Relaxed structures: CoPd5

Films of CoPd5 with (100) faces were cut to different thicknesses. Each has the bulk's composition, and bare surfaces. The in-plane lattice was held at the bulk's, and all atoms relaxed.

The (100) surface of CoPd5 (Cmmm), 3.8 Å film, spin-polarized, relaxed in PBEsol:
12
Lattice="11.4873 0 0 0 3.8423 0 0 0 14.9037" pbc="T T F"
Pd 0 1.921 6.143
Pd 2.069 0 6.358
Pd 9.418 0 6.358
Pd 4.066 1.921 6.698
Pd 7.422 1.921 6.698
Co 5.744 0 7.182
Co 0 0 7.721
Pd 1.678 1.921 8.206
Pd 9.809 1.921 8.206
Pd 3.675 0 8.545
Pd 7.813 0 8.545
Pd 5.744 1.921 8.761

The (100) surface of CoPd5 (Cmmm), 3.8 Å film, spin-polarized, relaxed in r2SCAN:
12
Lattice="11.638 0 0 0 3.8991 0 0 0 14.9037" pbc="T T F"
Pd 0 1.95 6.202
Pd 2.044 0 6.378
Pd 9.594 0 6.378
Pd 4.068 1.95 6.65
Pd 7.57 1.95 6.65
Co 5.819 0 7.082
Co 0 0 7.821
Pd 1.751 1.95 8.254
Pd 9.887 1.95 8.254
Pd 3.775 0 8.526
Pd 7.863 0 8.526
Pd 5.819 1.95 8.702

The (100) surface of CoPd5 (Cmmm), 5.7 Å film, spin-polarized, relaxed in PBEsol:
18
Lattice="11.4873 0 0 0 3.8423 0 0 0 16.8074" pbc="T T F"
Pd 1.876 0 6.539
Pd 9.612 0 6.539
Pd 3.965 1.921 6.451
Pd 7.522 1.921 6.451
Pd 0 1.921 6.603
Co 5.744 0 6.68
Co 0 0 8.404
Pd 3.863 0 8.404
Pd 7.624 0 8.404
Pd 1.959 1.921 8.404
Pd 5.744 1.921 8.404
Pd 9.529 1.921 8.404
Co 5.744 0 10.128
Pd 0 1.921 10.204
Pd 1.876 0 10.268
Pd 9.612 0 10.268
Pd 3.965 1.921 10.357
Pd 7.522 1.921 10.357

The (100) surface of CoPd5 (Cmmm), 5.7 Å film, spin-polarized, relaxed in r2SCAN:
18
Lattice="11.638 0 0 0 3.8991 0 0 0 16.8074" pbc="T T F"
Pd 3.997 1.95 6.432
Pd 7.641 1.95 6.432
Pd 1.882 0 6.53
Pd 9.756 0 6.53
Pd 0 1.95 6.593
Co 5.819 0 6.653
Co 0 0 8.404
Pd 3.9 0 8.404
Pd 7.738 0 8.404
Pd 1.994 1.95 8.404
Pd 5.819 1.95 8.404
Pd 9.644 1.95 8.404
Co 5.819 0 10.155
Pd 0 1.95 10.214
Pd 1.882 0 10.277
Pd 9.756 0 10.277
Pd 3.997 1.95 10.375
Pd 7.641 1.95 10.375

The (100) surface of CoPd5 (Cmmm), 7.6 Å film, spin-polarized, relaxed in PBEsol:
24
Lattice="11.4873 0 0 0 3.8423 0 0 0 18.7111" pbc="T T F"
Pd 1.929 0 6.493
Pd 9.558 0 6.493
Pd 0 1.921 6.507
Pd 4.013 1.921 6.495
Pd 7.475 1.921 6.495
Co 5.744 0 6.737
Co 0 0 8.258
Pd 1.926 1.921 8.346
Pd 9.562 1.921 8.346
Pd 3.88 0 8.439
Pd 7.607 0 8.439
Pd 5.744 1.921 8.525
Pd 0 1.921 10.186
Pd 1.864 0 10.272
Pd 9.623 0 10.272
Pd 3.818 1.921 10.365
Pd 7.669 1.921 10.365
Co 5.744 0 10.453
Co 0 0 11.974
Pd 3.814 0 12.218
Pd 7.673 0 12.218
Pd 1.731 1.921 12.216
Pd 5.744 1.921 12.204
Pd 9.756 1.921 12.216

The (100) surface of CoPd5 (Cmmm), 7.6 Å film, spin-polarized, relaxed in r2SCAN:
24
Lattice="11.638 0 0 0 3.8991 0 0 0 18.7111" pbc="T T F"
Pd 1.949 0 6.483
Pd 9.689 0 6.483
Pd 0 1.95 6.487
Pd 4.071 1.95 6.486
Pd 7.567 1.95 6.486
Co 5.819 0 6.69
Co 0 0 8.247
Pd 1.964 1.95 8.341
Pd 9.674 1.95 8.341
Pd 3.932 0 8.444
Pd 7.706 0 8.444
Pd 5.819 1.95 8.543
Pd 0 1.95 10.168
Pd 1.887 0 10.267
Pd 9.751 0 10.267
Pd 3.855 1.95 10.37
Pd 7.783 1.95 10.37
Co 5.819 0 10.464
Co 0 0 12.021
Pd 3.87 0 12.229
Pd 7.768 0 12.229
Pd 1.748 1.95 12.225
Pd 5.819 1.95 12.224
Pd 9.89 1.95 12.225
